Relaxed structures: MgZn5S6

In MgZn5S6, one Zn atom in 15 (site 4 of 5) was replaced by Cu or Ga. All runs used one cell of 36 atoms, in which the atoms and the lattice relaxed.

Cu substituting for Zn (site 4 of 5) in MgZn5S6 (Cm), 1 in 15, spin-polarized, relaxed in PBE:
36
Lattice="-7.1786 -5.7951 0.0067 -7.1786 5.7951 0.0067 2.4869 0 -8.892" pbc="T T T"
S -0.155 -1.935 -8.838
S -7.328 0 -8.843
S -0.155 1.935 -8.838
S -3.468 -3.864 -8.28
S -3.468 0 -8.276
S -3.468 3.864 -8.28
Zn -3.623 -1.933 -6.911
Zn -10.814 0 -6.901
Zn -3.623 1.933 -6.911
Mg -6.955 -3.877 -6.402
Mg -6.964 0 -6.423
Mg -6.955 3.877 -6.402
S -5.669 -1.932 -5.759
S -5.669 1.932 -5.759
S 1.533 0 -5.728
S -1.945 -1.929 -5.262
S -9.119 0 -5.263
S -1.945 1.929 -5.262
Zn -9.307 -1.929 -3.913
Zn -2.107 0 -3.903
Zn -9.307 1.929 -3.913
Zn -5.407 -1.951 -3.429
Cu -12.612 0 -3.416
Zn -5.407 1.951 -3.429
S -4.224 -3.902 -2.845
S -4.213 0 -2.826
S -4.224 3.902 -2.845
S -0.32 0 -2.361
S -7.518 -1.936 -2.349
S -7.518 1.936 -2.349
Zn -7.703 -3.88 -1.005
Zn -7.694 0 -1.004
Zn -7.703 3.88 -1.005
Zn -11.055 -1.925 -0.525
Zn -3.866 0 -0.511
Zn -11.055 1.925 -0.525

Ga substituting for Zn (site 4 of 5) in MgZn5S6 (Cm), 1 in 15, relaxed in PBE:
36
Lattice="-7.201 -5.8542 -0.0152 -7.201 5.8542 -0.0152 2.4676 0 -8.9301" pbc="T T T"
S -0.182 -1.944 -8.883
S -7.398 0 -8.905
S -0.182 1.944 -8.883
S -3.509 -3.899 -8.327
S -3.514 0 -8.329
S -3.509 3.899 -8.327
Zn -3.666 -1.946 -6.962
Zn -10.836 0 -6.996
Zn -3.666 1.946 -6.962
Mg -7.014 -3.889 -6.482
Mg -7.019 0 -6.473
Mg -7.014 3.889 -6.482
S -5.724 -1.947 -5.805
S 1.48 0 -5.837
S -5.724 1.947 -5.805
S -1.973 -1.944 -5.31
S -9.187 0 -5.302
S -1.973 1.944 -5.31
Zn -9.301 -1.971 -3.978
Zn -2.148 0 -3.969
Zn -9.301 1.971 -3.978
Zn -5.446 -1.911 -3.468
Ga -12.587 0 -3.465
Zn -5.446 1.911 -3.468
S -4.198 -3.817 -2.838
S -4.227 0 -2.848
S -4.198 3.817 -2.838
S -7.551 -1.95 -2.378
S -0.394 0 -2.351
S -7.551 1.95 -2.378
Zn -7.725 -3.888 -1.021
Zn -7.73 0 -1.027
Zn -7.725 3.888 -1.021
Zn -11.075 -1.966 -0.518
Zn -3.884 0 -0.521
Zn -11.075 1.966 -0.518
